Relaxed structures: NaS2

The crystal structure of NaS2 was changed from I-42d to octahedral (1T) or trigonal prismatic (2H). The composition was held, and the atoms and the lattice relaxed within each structure's symmetry.

NaS2 (I-42d), relaxed in PBE+D3(BJ) (GPAW):
{"group": "I-42d", "cell": {"a": 9.443, "c": 11.528}, "sites": [["Na", "8c", 0, 0, 0.1708], ["Na", "8d", 0.2217, 0.75, 0.625], ["S", "16e", 0.0291, 0.746, 0.2932], ["S", "16e", 0.1143, 0.1439, 0.6019]]}

NaS2 (P-3m1), unstable to distortion according to a learned potential, relaxed in PBE+D3(BJ) (GPAW):
{"group": "P-3m1", "cell": {"a": 3.353, "c": 5.747}, "sites": [["Na", "1a", 0, 0, 0], ["S", "2d", "1/3", "2/3", 0.3559]]}

NaS2 (P63/mmc), unstable to distortion according to a learned potential, relaxed in PBE+D3(BJ) (GPAW):
{"group": "P6_3/mmc", "cell": {"a": 3.362, "c": 11.413}, "sites": [["Na", "2c", "1/3", "2/3", 0.25], ["S", "4f", "1/3", "2/3", 0.5729]]}
